Relaxed structures: ZnIn2SiO6

In ZnIn2SiO6, one Si atom in 4 was replaced by Fe or Sn. All runs used one cell of 40 atoms, in which the atoms and the lattice relaxed.

Fe substituting for Si in ZnIn2SiO6 (R-3), 1 in 4, spin-polarized, relaxed in r2SCAN (VASP):
{"group": "R-3", "cell": {"a": 10.581, "c": 13.008}, "sites": [["Fe", "3a", 0, 0, 0], ["In", "6c", 0, 0, 0.2275], ["In", "18f", 0.0016, 0.5013, 0.2282], ["O", "18f", 0.0176, 0.6468, 0.9198], ["O", "18f", 0.0206, 0.1535, 0.9153], ["O", "18f", 0.0216, 0.2049, 0.2514], ["O", "18f", 0.0391, 0.8518, 0.4155], ["Si", "9e", 0, 0.5, 0], ["Zn", "3b", 0, 0, 0.5], ["Zn", "9d", 0, 0.5, 0.5]]}

Fe substituting for Si in ZnIn2SiO6 (R-3), 1 in 4, spin-polarized, relaxed in PBEsol (VASP):
{"group": "R-3", "cell": {"a": 10.582, "c": 12.994}, "sites": [["Fe", "3a", 0, 0, 0], ["In", "6c", 0, 0, 0.2266], ["In", "18f", 0.0015, 0.5012, 0.228], ["O", "18f", 0.018, 0.6473, 0.9195], ["O", "18f", 0.0205, 0.1532, 0.9156], ["O", "18f", 0.021, 0.2045, 0.2513], ["O", "18f", 0.0391, 0.8518, 0.4159], ["Si", "9e", 0, 0.5, 0], ["Zn", "3b", 0, 0, 0.5], ["Zn", "9d", 0, 0.5, 0.5]]}

Sn substituting for Si in ZnIn2SiO6 (R-3), 1 in 4, relaxed in r2SCAN (VASP):
{"group": "R-3", "cell": {"a": 10.66, "c": 13.31}, "sites": [["In", "6c", 0, 0, 0.238], ["In", "18f", 0.0037, 0.5014, 0.2207], ["O", "18f", 0.0113, 0.6431, 0.9212], ["O", "18f", 0.0212, 0.1617, 0.9084], ["O", "18f", 0.0266, 0.2069, 0.251], ["O", "18f", 0.0368, 0.8521, 0.4135], ["Si", "9e", 0, 0.5, 0], ["Sn", "3a", 0, 0, 0], ["Zn", "3b", 0, 0, 0.5], ["Zn", "9d", 0, 0.5, 0.5]]}

Sn substituting for Si in ZnIn2SiO6 (R-3), 1 in 4, relaxed in PBEsol (VASP):
{"group": "R-3", "cell": {"a": 10.66, "c": 13.331}, "sites": [["In", "6c", 0, 0, 0.2353], ["In", "18f", 0.0042, 0.502, 0.2199], ["O", "18f", 0.012, 0.6441, 0.9211], ["O", "18f", 0.0207, 0.1614, 0.9078], ["O", "18f", 0.0258, 0.2064, 0.2511], ["O", "18f", 0.0371, 0.8521, 0.4141], ["Si", "9e", 0, 0.5, 0], ["Sn", "3a", 0, 0, 0], ["Zn", "3b", 0, 0, 0.5], ["Zn", "9d", 0, 0.5, 0.5]]}
